Computed properties of In8P5As2Sb (R3m)

The starting structure is that of InP (F-43m), with 1/4 of the P replaced by As and 1/8 of the P replaced by Sb in one ordered arrangement.

How was it computed?
Structure relaxed by PBEsol in the program Quantum ESPRESSO. Relaxed separately: the machine-learned potential PET-OMat-S.

Computing times, on virtual CPUs of a shared server
Method | k-points | One run
PBEsol (Quantum ESPRESSO) | 7×7×7 | 8 min on 16 CPUs
r2SCAN (VASP) | 7×7×7 | not given
PET-OMat-S | n/a | under 1 s on 1 CPU
One run is the wall time to compute the 16-atom cell from scratch, at fixed geometry with those k-points, plus any analysis of its bands, orbitals and charges, which differs between methods.

The formation energy's elemental references include orthorhombic P.

Where are the atoms?
The crystal is trigonal (R3m). Its primitive cell in fractional coordinates:
a, b, c = 4.243, 4.243, 27.928 Å; α, β, γ = 90°, 94.36°, 120°
P 0.0621 0.0311 0.0932
P 0.5606 0.7803 0.3409
P 0.3076 0.1538 0.4614
P 0.8166 0.9083 0.7249
P 0.3151 0.6576 0.9727
As 0.811 0.4055 0.2165
As 0.5655 0.2828 0.8483
In 0.001 0.0005 0.0015
In 0.7479 0.3739 0.1218
In 0.4995 0.7498 0.2493
In 0.2463 0.1232 0.3695
In 0.9933 0.4967 0.49
In 0.7561 0.878 0.6341
In 0.5025 0.2512 0.7537
In 0.2542 0.6271 0.8812
Sb 0.0607 0.5304 0.5911

What does the calculation predict?
Property | Method and value
Formation energy (eV/atom) | PBEsol gives −0.164, PET-OMat-S gives −0.193
Volume per atom (Å³) | PBEsol gives 27.10, PET-OMat-S gives 28.40
Bulk modulus (GPa) | PET-OMat-S gives 51

It has no band gap in PBEsol.

What is known of its stability?
At 0 K, PET-OMat-S finds no imaginary vibration in a supercell of 64 atoms.